Cubic Sr2RuAlS6 from first principles

This crystal was built from Sr2RuAlO6 (Fm-3m) by replacing O by S.

Method
VASP relaxed the cell in r2SCAN, with PBE PAW potentials (Al, S, Sr_sv, Ru_pv), a 520 eV cutoff, Gaussian smearing of 0.1 eV. A copy was also relaxed with PBEsol (VASP).

Computing times, on virtual CPUs of a shared Intel Xeon server
Method | k-points | One run
r2SCAN (VASP) | 6×6×6 | not given
PBEsol (VASP) | 6×6×6 | not given
MS2 (GPAW) | 6×6×6 | 3.3 min on 8 CPUs
PBEsol+DMFT (w2dynamics) | 8×8×8 | not given
One run is the wall time to compute the 10-atom cell from scratch, at fixed geometry with those k-points, plus any analysis of its bands, orbitals and charges, which differs between methods. DMFT's k-points and times are for primitive cells, which can have fewer atoms, and one run covers its bands and all the iterations of its loop.

A machine-learned potential finds that this structure, once disturbed, distorts and gains at least 141 meV per atom. The formation energy's elemental references include the S8 molecule. Optical values are for the mean permittivity over polarisations, from direct transitions, broadened by 0.1 eV or more, and lack excitons, local fields and phonons. They have a k-mesh of their own (8×8×8), which can leave them a few per cent off. Free electrons have Gaussian fillings of 0.2 eV here, and an assumed damping of 0.1 eV. In tests on known metals, the reflectance of orange or red light was typically 5 points off, but up to 30 in coloured ones such as copper and gold. In tests on known crystals, the index and extinction at 193 nm were typically 0.1 off, and at times 0.6. The density of states is a broadened average over interpolated bands, and can be 20% or more from the value at the Fermi level itself.

Properties
Property | Method and value
Formation energy (eV/atom) | r2SCAN gives −1.079, PBEsol gives −0.955
Volume per atom (Å³) | r2SCAN gives 20.82, PBEsol gives 20.27
Reflectance at 589 nm (%) | r2SCAN gives 26.4, PBEsol gives 32.4
Refractive index at 589 nm | r2SCAN gives 2.58, PBEsol gives 2.62
Extinction coefficient at 193 nm | r2SCAN gives 1.53, PBEsol gives 1.65
Density of states at E_F (states/eV per atom) | r2SCAN gives 0.93, PBEsol gives 0.92

It has no band gap in r2SCAN, and the states at the Fermi level are mainly S p and Ru d. The hybrid HSE06 in the program VASP has no result, as it failed a test of convergence. Dynamical mean-field theory (PBEsol+DMFT in w2dynamics; U = 4.8 eV and J = 0.62 eV on Ru d; a static U of 3 eV on S p) describes the paramagnet at 600 K. Such results depend on U and J, and some true Mott insulators stay metals. The paramagnet is a Fermi liquid. It has a mass enhancement of 1.2 and no large unscreened d moment.

Structure
The crystal is cubic (Fm-3m). Its primitive cell in extended XYZ format, in Å:
10
Lattice="-3.3263 -3.3263 4.704 -3.3263 3.3263 4.704 -6.6525 0 0" pbc="T T T"
S -4.985 -1.667 4.704
S -8.32 1.667 4.704
S -4.985 1.667 4.704
S -8.32 -1.667 4.704
S -6.653 0 2.346
S -6.653 0 7.062
Al 0 0 0
Sr -3.326 0 2.352
Sr -9.979 0 7.056
Ru -6.653 0 4.704